Orthorhombic FeCoNiSi6 from first principles

This crystal was modelled from RuCoNiSi6 (Imm2; itself made from CoSi2 by substitution) by replacing Ru by Fe.

How was it computed?
Structure relaxed by PBEsol in a DFT program. Relaxed separately: the machine-learned potential SevenNet-l3i5.

Computing times, on virtual CPUs of a shared Intel Xeon (Granite Rapids) server
Method | k-points | One run
PBEsol | 9×9×9 | 2.7 min on 1 CPU
r2SCAN | 9×9×9 | 5 min on 1 CPU
SevenNet-l3i5 | n/a | under 1 s on 1 CPU
One run is the wall time to compute the 9-atom cell from scratch, at fixed geometry with those k-points, plus any analysis of its bands, orbitals and charges, which differs between methods.

The density of states is a broadened average over interpolated bands, and can be 20% or more from the value at the Fermi level itself. The properties listed below are for a state with no moment on Co, Fe or Ni.

Where are the atoms?
The crystal is orthorhombic (Imm2). Its primitive cell in POSCAR format:
FeCoNiSi6
1.0
-3.7563 0 0
0 5.3501 0
1.8782 -2.675 -5.6635
Si Co Ni Fe
6 1 1 1
Direct
0.4978 0.7489 0.9956
0.4978 0.2467 0.9956
0.1659 0.4111 0.3318
0.1659 0.9207 0.3318
0.8363 0.0871 0.6725
0.8363 0.5854 0.6725
0.3322 0.3322 0.6644
0.6674 0.6674 0.3348
0.0004 0.0004 0.0008

What does the calculation predict?
Method | Formation energy (eV/atom) | Volume per atom (Å³) | Bulk modulus (GPa) | Density of states at E_F (states/eV per atom)
PBEsol | −0.517 | 12.65 | n/a | 0.39
SevenNet-l3i5 | −0.470 | 12.84 | 180 | n/a

It has no band gap in PBEsol, and the states at the Fermi level are mainly Si p and Fe d.

What is known of its stability?
At 0 K, SevenNet-l3i5 finds no imaginary vibration in a supercell of 72 atoms.